Crystal record: BaHfN2 (I-42d)

This crystal was modelled from BaTiN2 (I-42d) by replacing Ti by Hf.

Method
We optimised the atoms and lattice with plane-wave r2SCAN in VASP, keeping the symmetry. We then ran the hybrid HSE06 (VASP) on the result.

Computing times, on virtual CPUs of a shared Intel Xeon server
Method | k-points | One run
r2SCAN (VASP) | 6×6×6 | not given
GLLB-SC (GPAW) | 6×6×6 | 4.3 min on 2 CPUs
mBEEF (VASP) | 6×6×6 | not given
M05-2X (VASP) | 3×3×3 | not given
HSE06 (VASP) | 3×3×3 | not given
One run is the wall time to compute the 8-atom cell from scratch, at fixed geometry with those k-points, plus any analysis of its bands, orbitals and charges, which differs between methods.

A mobility here is the drift mobility that phonons alone allow, with no impurities, defects or alloy disorder; a Hall mobility can be 0.6 to 2 times that. It is from the Boltzmann equation at the r2SCAN geometry, with bands fitted to a separate HSE06 run and spin–orbit coupling added. The phonons and couplings are PBEsol's, as the program for them takes no meta-GGA. The phonons are adjusted to match the speeds of sound and zone-centre vibrations of r2SCAN (VASP), and PBEsol's permittivity is lowered by a rule tuned to measured ones. In tests with r2SCAN the mobility was 0.7 to 1.2 times the highest measured one for the purest crystals (Si, Ge, GaAs and InP). Across 33 crystals this ratio was typically 1.3, as it was with PBEsol, and between 0.8 and 5 in four cases out of five. A change of under about 10% can be numerical. For electrons, two kinds of valley lie so close in energy that HSE06's usual error could change the mobility greatly.

Structure
The crystal is tetragonal (I-42d). Its primitive cell in POSCAR format:
BaHfN2
1.0
-2.9778 2.9778 4.3025
2.9778 -2.9778 4.3025
2.9778 2.9778 -4.3025
N Hf Ba
4 2 2
Direct
0.5281 0.625 0.4031
0.375 0.7781 0.9031
0.2219 0.125 0.5969
0.875 0.4719 0.0969
0.25 0.75 0.5
0.5 0.5 0
0.75 0.25 0.5
0 0 0

Properties
Property | Method and value
Band gap (eV) | r2SCAN gives 2.68, HSE06 gives 3.14
Formation energy (eV/atom) | r2SCAN gives −1.579
Volume per atom (Å³) | r2SCAN gives 19.08
Electron mobility at 300 K (mean over directions), in cm²/(V s) | r2SCAN gives 99.7

In r2SCAN the valence edge is mainly N p. M05-2X typically makes a semiconductor's gap 2.1 eV too wide. The hybrid M05-2X in the program VASP disagrees on the band gap, giving 5.69 eV. GLLB-SC in the program GPAW disagrees on the band gap, giving 4.18 eV.

Experiment
A sample of this composition has been made, with a cell that fits P4/nmm (quoted by Orisakwe et al., 2014).

Stability
At 0 K, r2SCAN finds no imaginary vibration at the zone centre, though the machine-learned potential SevenNet-0+D3(BJ) finds a vibration that is very soft or unstable.